Relaxed structures: AgCuHgGeTe4

In AgCuHgGeTe4, every Ge atom was replaced by Si or Pb. Each began in the structure of AgCuHgGeTe4, and the atoms and the lattice relaxed within its symmetry.

AgCuHgGeTe4 (I-4), relaxed in vdW-DF3-opt1 (Quantum ESPRESSO):
{"group": "I-4", "cell": {"a": 6.319, "c": 12.083}, "sites": [["Ag", "2a", 0, 0, 0], ["Cu", "2b", 0, 0, 0.5], ["Ge", "2c", 0, 0.5, 0.25], ["Hg", "2d", 0, 0.5, 0.75], ["Te", "8g", 0.2226, 0.2516, 0.3836]]}

AgCuHgGeTe4 (I-4), relaxed in HSEsol (our DFT code):
{"group": "I-4", "cell": {"a": 6.221, "c": 12.117}, "sites": [["Ag", "2a", 0, 0, 0], ["Cu", "2b", 0, 0, 0.5], ["Ge", "2c", 0, 0.5, 0.25], ["Hg", "2d", 0, 0.5, 0.75], ["Te", "8g", 0.222, 0.2537, 0.3806]]}

AgCuHgPbTe4 (I-4), relaxed in PBEsol (our DFT code):
{"group": "I-4", "cell": {"a": 6.39, "c": 12.505}, "sites": [["Ag", "2a", 0, 0, 0], ["Cu", "2b", 0, 0, 0.5], ["Hg", "2d", 0, 0.5, 0.75], ["Pb", "2c", 0, 0.5, 0.25], ["Te", "8g", 0.2298, 0.7558, 0.6083]]}

AgCuHgPbTe4 (I-4), relaxed in vdW-DF3-opt1 (Quantum ESPRESSO):
{"group": "I-4", "cell": {"a": 6.437, "c": 12.57}, "sites": [["Ag", "2a", 0, 0, 0], ["Cu", "2b", 0, 0, 0.5], ["Hg", "2d", 0, 0.5, 0.75], ["Pb", "2c", 0, 0.5, 0.25], ["Te", "8g", 0.2303, 0.7566, 0.6085]]}

AgCuHgPbTe4 (I-4), relaxed in HSE06 (our DFT code):
{"group": "I-4", "cell": {"a": 6.455, "c": 12.639}, "sites": [["Ag", "2a", 0, 0, 0], ["Cu", "2b", 0, 0, 0.5], ["Hg", "2d", 0, 0.5, 0.75], ["Pb", "2c", 0, 0.5, 0.25], ["Te", "8g", 0.235, 0.7604, 0.6126]]}

AgCuHgPbTe4 (I-4), relaxed in HSEsol (our DFT code):
{"group": "I-4", "cell": {"a": 6.367, "c": 12.465}, "sites": [["Ag", "2a", 0, 0, 0], ["Cu", "2b", 0, 0, 0.5], ["Hg", "2d", 0, 0.5, 0.75], ["Pb", "2c", 0, 0.5, 0.25], ["Te", "8g", 0.2343, 0.7593, 0.6118]]}

AgCuHgPbTe4 (I-4), relaxed in LDA (CP2K):
{"group": "I-4", "cell": {"a": 6.34, "c": 12.43}, "sites": [["Ag", "2a", 0, 0, 0], ["Cu", "2b", 0, 0, 0.5], ["Hg", "2d", 0, 0.5, 0.75], ["Pb", "2c", 0, 0.5, 0.25], ["Te", "8g", 0.2328, 0.7585, 0.6099]]}

AgCuHgPbTe4 (I-4), held on the lattice of AgCuHgGeTe4, relaxed in r2SCAN (our DFT code):
{"group": "I-4", "cell": {"a": 6.325, "c": 12.159}, "sites": [["Ag", "2a", 0, 0, 0], ["Cu", "2b", 0, 0, 0.5], ["Hg", "2d", 0, 0.5, 0.75], ["Pb", "2c", 0, 0.5, 0.25], ["Te", "8g", 0.231, 0.758, 0.6092]]}

AgCuHgPbTe4 (I-4), held on the lattice of AgCuHgGeTe4, relaxed in PBEsol (our DFT code):
{"group": "I-4", "cell": {"a": 6.264, "c": 12.043}, "sites": [["Ag", "2a", 0, 0, 0], ["Cu", "2b", 0, 0, 0.5], ["Hg", "2d", 0, 0.5, 0.75], ["Pb", "2c", 0, 0.5, 0.25], ["Te", "8g", 0.2302, 0.7557, 0.608]]}

AgCuHgPbTe4 (I-4), held on the lattice of AgCuHgGeTe4, relaxed in HSE06 (our DFT code):
{"group": "I-4", "cell": {"a": 6.302, "c": 12.291}, "sites": [["Ag", "2a", 0, 0, 0], ["Cu", "2b", 0, 0, 0.5], ["Hg", "2d", 0, 0.5, 0.75], ["Pb", "2c", 0, 0.5, 0.25], ["Te", "8g", 0.2342, 0.7595, 0.6116]]}

AgCuHgPbTe4 (I-4), held on the lattice of AgCuHgGeTe4, relaxed in HSEsol (our DFT code):
{"group": "I-4", "cell": {"a": 6.219, "c": 12.125}, "sites": [["Ag", "2a", 0, 0, 0], ["Cu", "2b", 0, 0, 0.5], ["Hg", "2d", 0, 0.5, 0.75], ["Pb", "2c", 0, 0.5, 0.25], ["Te", "8g", 0.2337, 0.7586, 0.611]]}
